Trigonal Sn2Sb2Te5 from first principles

The starting structure is that of Ge2Bi2Te5 (R3m), with Bi replaced by Sb and Ge replaced by Sn.

r2SCAN+rVV10: meta-GGA DFT (VASP), gave the structure

Computing times, on virtual CPUs of a shared Intel Xeon server
Method | k-points | One run
r2SCAN+rVV10 (VASP) | 7×7×7 | 5.4 min on 6 CPUs
LAK (VASP) | 7×7×7 | 25 min on 1 CPU
One run is the wall time to compute the 9-atom cell from scratch, at fixed geometry with those k-points, plus any analysis of its bands, orbitals and charges, which differs between methods.

The crystal is trigonal (R3m). Its primitive cell in POSCAR format:
Sn2Sb2Te5
1.0
-4.3386 0 0
2.1693 -3.7573 0
2.1693 1.2524 18.2866
Sn Sb Te
2 2 5
Direct
0.8203 0.9102 0.7305
0.0076 0.5038 0.5115
0.1956 0.0978 0.2934
0.3865 0.6933 0.0798
0.7933 0.3966 0.1899
0.4 0.2 0.5999
0.5921 0.7961 0.3882
0.9931 0.9965 0.9896
0.2114 0.6057 0.8172

Sn has 6 Te at 2.96 to 3.46 Å; Sb has 6 Te at 3.00 to 3.21 Å.

Property | r2SCAN+rVV10
Formation energy (eV/atom) | −0.183